Crystal record: ZnPdCuSn (I-4m2)

This crystal was derived from PtPdCuSn (I-4m2) by replacing Pt by Zn.

Method
We optimised the atoms and lattice with plane-wave r2SCAN, keeping the symmetry. For comparison we relaxed it with the hybrid HSEsol.

Computing times, on virtual CPUs of a shared AMD EPYC server
Method | k-points | One run
r2SCAN | 12×12×12 | 86 s on 1 CPU
r2SCAN+SOC | 12×12×12 | 2.9 min on 1 CPU
HSEsol | 10×10×10 | 70 s on 6 CPUs
One run is the wall time to compute the 4-atom cell from scratch, at fixed geometry with those k-points, plus any analysis of its bands, orbitals and charges, which differs between methods.

The plasma energy is the unscreened one, from the bands' slopes on the Fermi surface, which was sampled on a fine grid of its own, and not on the k-mesh. It is not the plasmon's energy, which is shifted by transitions between bands. Among metals that have been measured, Drude fits to optical data mostly come within 10% of such values for simple and noble metals. They are up to about 40% lower for transition metals and their compounds, and lower still for strongly correlated ones. The mean over directions is a root mean square. The resistivity is only the part that phonons cause in a perfect, ordered crystal, by the Boltzmann equation with harmonic phonons and no thermal expansion. In tests, half of 74 compounds measured 1.1 to 2 times r2SCAN's value, or 1.2 to 2.1 times PBEsol's, in part from their defects. A quarter measured more, carbides often several times as much, and a few about a third less than was computed. The mean over directions is the inverse of the mean conductivity, and is near a polycrystal's value. HSEsol tends to make a metal's bands too wide and its moments too large, so a GGA is often nearer to measurement. HSEsol is HSE06's screened hybrid on PBEsol in place of PBE.

Structure
The crystal is tetragonal (I-4m2). Its primitive cell in extended XYZ format, in Å:
4
Lattice="-1.9459 1.9459 4.0688 1.9459 -1.9459 4.0688 1.9459 1.9459 -4.0688" pbc="T T T"
Cu 1.946 0 2.034
Pd 0 0 0
Sn 0 1.946 2.034
Zn 0 0 4.069

Properties
Property | r2SCAN | HSEsol
Formation energy (eV/atom) | −0.197 | n/a
Volume per atom (Å³) | 15.41 | 15.05
Resistivity from phonons at 300 K (mean over directions), in μΩ cm | 12.1 | n/a
Drude plasma energy (mean over directions), in eV | 6.11 | n/a

It has no band gap in r2SCAN. It has none in HSEsol either.

Stability
At 0 K, r2SCAN finds no imaginary vibration in a supercell of 500 atoms.